Computed properties of Hf2PtPd (Amm2)

Hf2PtPd was modelled from Zr2PtPd (Amm2) by replacing Zr by Hf.

We optimised the atoms and lattice with plane-wave r2SCAN in our DFT code, keeping the symmetry. For comparison we relaxed it with the hybrid HSE06 (our DFT code).

Computing times, on virtual CPUs of a shared AMD EPYC server
Method | k-points | One run
r2SCAN (our DFT code) | 9×12×12 | 2.3 min on 1 CPU
r2SCAN+SOC (our DFT code) | 9×12×12 | 2.7 min on 2 CPUs
HISS (our DFT code) | 7×10×10 | 1.8 min on 8 CPUs
HSE06 (our DFT code) | 7×10×10 | 81 s on 8 CPUs
One run is the wall time to compute the 4-atom cell from scratch, at fixed geometry with those k-points, plus any analysis of its bands, orbitals and charges, which differs between methods.

The plasma energy is the unscreened one, from the bands' slopes on the Fermi surface, which was sampled on a fine grid of its own, and not on the k-mesh. It is not the plasmon's energy, which is shifted by transitions between bands. Among metals that have been measured, Drude fits to optical data mostly come within 10% of such values for simple and noble metals. They are up to about 40% lower for transition metals and their compounds, and lower still for strongly correlated ones. The mean over directions is a root mean square. Spin-orbit coupling can matter with Hf and Pt: in tests on metals with 5d elements, it lowered the plasma energy by 5% typically and 17% at most. The product ρλ of resistivity and mean free path follows from the Fermi surface alone, which was sampled on a fine grid of its own, and not on the k-mesh. It assumes one mean free path λ for all electrons, and gives neither ρ nor λ by itself. The smaller it is, the less resistivity a thin film's or wire's surfaces add. As a guide to real films it is rough: among metals that have been measured, fits to resistivity against thickness match it for some, and are larger for most, at times tenfold. The mean over directions is a harmonic one. Spin-orbit coupling can matter with Hf and Pt: in tests on W and Pt, it raised ρλ by 10 to 25%. HSE06 tends to make a metal's bands too wide and its moments too large, so a GGA is often nearer to measurement.

Method | Formation energy (eV/atom) | Volume per atom (Å³) | Drude plasma energy (mean over directions), in eV | Resistivity times mean free path, ρλ (mean over directions), in 10⁻¹⁶ Ω m²
r2SCAN | −0.962 | 18.57 | 3.85 | 16.9
HSE06 | −1.042 | 18.60 | n/a | n/a

It has no band gap in r2SCAN, and the states at the Fermi level are mainly Hf d. It has none in HISS or HSE06 either. Local-orbital vdW-DF2 in the program SIESTA disagrees on the volume per atom, giving 20.07 Å³.

At 0 K, HSE06 finds no imaginary vibration at the zone centre, though the machine-learned potential MACE-MPA-0 finds it unstable, with imaginary vibration in a supercell of 64 atoms (down to 44i cm⁻¹).

The crystal is orthorhombic (Amm2). Its primitive cell in extended XYZ format, in Å:
4
Lattice="4.3008 0 0 0 1.6744 5.1561 0 -1.6744 5.1561" pbc="T T T"
Hf 0 0 10.312
Hf 2.15 0 7.391
Pd 0 0 2.757
Pt 2.15 0 4.636